Relaxed structures: La4Cu4O4SSe3

One point defect at a time was put into La4Cu4O4SSe3: O vacancy; Cu vacancy. The perfect cell has 32 atoms. Its lattice was held, and the atoms relaxed.

La4Cu4O4SSe3 (P4mm), relaxed in r2SCAN+D3(BJ)-ATM:
{"group": "P4mm", "cell": {"a": 5.698, "c": 8.674}, "sites": [["Cu", "4d", 0.2639, 0.2639, 0.3633], ["La", "1a", 0, 0, 0.9984], ["La", "1b", 0.5, 0.5, 0.9969], ["La", "2c", 0, 0.5, 0.7111], ["O", "4d", 0.2501, 0.2501, 0.8544], ["S", "1b", 0.5, 0.5, 0.5247], ["Se", "1a", 0, 0, 0.5178], ["Se", "2c", 0, 0.5, 0.1913]]}

A neutral O vacancy in La4Cu4O4SSe3 (P4mm), 32-atom cell, relaxed in r2SCAN:
31
Lattice="-5.7168 5.7168 0 -5.7168 -5.7168 0 0 -5.7168 8.7359" pbc="T T T"
La -8.57 -2.854 0.04
La -5.723 -0.006 0.027
O -7.104 -4.288 1.272
O -4.288 -1.474 1.273
O -10.004 -1.388 1.272
O -7.147 -1.43 1.269
O -1.431 -1.431 1.277
O -7.191 1.429 1.273
O -4.288 1.428 1.272
La -2.854 -0.006 2.512
La -5.723 2.863 2.512
La -5.747 -2.828 2.563
La -8.545 -0.03 2.563
S -2.86 -2.86 4.138
Se -5.703 -5.703 4.192
S -8.584 -2.867 4.159
Se -5.716 0.001 4.227
Cu -7.208 -7.208 5.56
Cu -4.236 -7.233 5.56
Cu -9.928 -4.212 5.55
Cu -7.233 -4.236 5.56
Cu -4.196 -4.196 5.573
Cu -1.505 -4.172 5.564
Cu -7.241 -1.524 5.559
Cu -4.172 -1.505 5.564
Se -2.863 -5.715 7.049
Se -5.715 -2.863 7.049
Se -5.71 -8.583 7.086
Se -8.583 -5.71 7.086
La -8.548 -2.831 8.728
La -5.749 -0.033 8.71

A neutral O vacancy in La4Cu4O4SSe3 (P4mm), 32-atom cell, relaxed in PBEsol:
31
Lattice="-5.6582 5.6582 0 -5.6582 -5.6582 0 0 -5.6582 8.5637" pbc="T T T"
La -8.483 -2.825 0.016
La -5.664 -0.006 0.005
O -7.023 -4.244 1.246
O -4.244 -1.468 1.247
O -9.902 -1.364 1.246
O -7.074 -1.415 1.244
O -7.126 1.414 1.247
O -4.245 1.413 1.245
O -1.416 -1.416 1.251
La -5.698 -2.791 2.545
La -8.449 -0.039 2.545
La -2.825 -0.006 2.485
La -5.665 2.833 2.485
S -2.833 -2.833 4.043
Se -5.64 -5.64 4.085
S -8.495 -2.837 4.067
Se -5.658 0 4.129
Cu -4.204 -7.152 5.45
Cu -7.127 -7.127 5.45
Cu -9.832 -4.173 5.44
Cu -7.152 -4.204 5.45
Cu -7.162 -1.504 5.449
Cu -4.159 -4.159 5.462
Cu -1.481 -4.135 5.454
Cu -4.135 -1.481 5.454
Se -2.833 -5.658 6.923
Se -5.658 -2.833 6.923
Se -5.647 -8.5 6.966
Se -8.5 -5.647 6.966
La -8.453 -2.795 8.526
La -5.698 -0.04 8.509

A neutral O vacancy in La4Cu4O4SSe3 (P4mm), 32-atom cell, relaxed in r2SCAN+D3(BJ)-ATM:
31
Lattice="-5.6985 5.6985 0 -5.6985 -5.6985 0 0 -5.6985 8.6736" pbc="T T T"
La -8.543 -2.844 0.031
La -5.704 -0.006 0.017
O -7.08 -4.274 1.262
O -4.274 -1.47 1.263
O -9.972 -1.381 1.262
O -7.124 -1.425 1.259
O -1.426 -1.426 1.268
O -7.169 1.425 1.263
O -4.275 1.424 1.262
La -2.844 -0.006 2.503
La -5.705 2.854 2.503
La -5.728 -2.82 2.553
La -8.519 -0.029 2.553
S -8.557 -2.858 4.125
S -2.851 -2.851 4.103
Se -5.685 -5.685 4.158
Se -5.697 0.002 4.192
Cu -7.186 -7.186 5.522
Cu -4.224 -7.207 5.522
Cu -9.898 -4.2 5.511
Cu -7.207 -4.224 5.522
Cu -4.184 -4.184 5.535
Cu -1.498 -4.164 5.525
Cu -7.215 -1.517 5.519
Cu -4.164 -1.498 5.525
Se -5.691 -8.556 7.039
Se -8.556 -5.691 7.039
Se -2.854 -5.697 7.003
Se -5.697 -2.854 7.003
La -5.729 -0.031 8.639
La -8.521 -2.823 8.657

A neutral Cu vacancy in La4Cu4O4SSe3 (P4mm), 32-atom cell, relaxed in r2SCAN:
31
Lattice="-5.7168 5.7168 0 -5.7168 -5.7168 0 0 -5.7168 8.7359" pbc="T T T"
La -8.585 -2.868 0.049
La -2.844 -2.844 0.022
La -5.709 0.008 0.036
La -0.014 -0.014 0.015
O -7.146 -4.289 1.276
O -4.287 -4.287 1.257
O -10.005 -1.429 1.276
O -7.147 -1.43 1.28
O -4.286 -1.432 1.27
O -1.43 -1.43 1.263
O -7.148 1.431 1.27
O -4.287 1.429 1.288
La -5.704 -2.869 2.512
La -8.586 0.013 2.512
La -2.844 -0.018 2.525
La -5.735 2.873 2.525
Se -5.731 -5.731 4.215
S -8.57 -2.853 4.213
S -2.836 -2.836 4.157
Se -5.71 0.007 4.246
Cu -7.219 -7.219 5.54
Cu -4.221 -7.148 5.564
Cu -9.918 -4.201 5.569
Cu -7.148 -4.221 5.564
Cu -1.608 -4.207 5.559
Cu -4.207 -1.608 5.559
Cu -7.213 -1.497 5.6
Se -5.721 -8.579 7.024
Se -8.579 -5.721 7.024
Se -2.858 -5.712 7.034
Se -5.712 -2.858 7.034

A neutral Cu vacancy in La4Cu4O4SSe3 (P4mm), 32-atom cell, relaxed in PBEsol:
31
Lattice="-5.6582 5.6582 0 -5.6582 -5.6582 0 0 -5.6582 8.5637" pbc="T T T"
La -2.814 -2.814 0.001
La -5.65 0.008 0.018
La -2.839 2.819 0.03
O -7.072 -4.246 1.25
O -4.243 -4.243 1.231
O -9.904 -1.414 1.25
O -4.241 -1.417 1.245
O -1.415 -1.415 1.238
O -7.075 1.417 1.245
O -7.074 -1.415 1.255
O -4.244 1.415 1.263
La -5.645 -2.84 2.483
La -8.499 0.014 2.483
La -2.813 -0.018 2.497
La -5.676 2.845 2.497
Se -5.665 -5.665 4.132
S -8.484 -2.825 4.111
S -2.811 -2.811 4.073
Se -5.651 0.007 4.144
Cu -7.141 -7.141 5.436
Cu -1.562 -4.167 5.446
Cu -4.167 -1.562 5.446
Cu -4.183 -7.096 5.455
Cu -9.823 -4.164 5.458
Cu -7.096 -4.183 5.455
Cu -7.137 -1.479 5.483
Se -5.663 -8.492 6.907
Se -8.492 -5.663 6.907
Se -2.836 -5.647 6.895
Se -5.647 -2.836 6.895
La -5.673 -0.015 8.558

A neutral Cu vacancy in La4Cu4O4SSe3 (P4mm), 32-atom cell, relaxed in r2SCAN+D3(BJ)-ATM:
31
Lattice="-5.6985 5.6985 0 -5.6985 -5.6985 0 0 -5.6985 8.6736" pbc="T T T"
La -8.557 -2.859 0.039
La -2.835 -2.835 0.013
La -5.691 0.008 0.026
La -0.014 -0.014 0.005
O -4.273 -4.273 1.247
O -7.122 -4.275 1.266
O -9.974 -1.424 1.266
O -7.124 -1.425 1.271
O -4.272 -1.427 1.261
O -1.425 -1.425 1.254
O -7.125 1.427 1.261
O -4.274 1.425 1.279
La -5.685 -2.86 2.504
La -8.559 0.014 2.504
La -2.835 -0.017 2.515
La -5.716 2.863 2.515
S -2.83 -2.83 4.126
Se -5.709 -5.709 4.186
S -8.543 -2.845 4.176
Se -5.692 0.007 4.212
Cu -7.194 -7.194 5.503
Cu -4.21 -7.127 5.525
Cu -9.889 -4.19 5.529
Cu -7.127 -4.21 5.525
Cu -1.597 -4.195 5.519
Cu -4.195 -1.597 5.519
Cu -7.189 -1.491 5.56
Se -5.703 -8.552 6.979
Se -8.552 -5.703 6.979
Se -2.853 -5.691 6.984
Se -5.691 -2.853 6.984
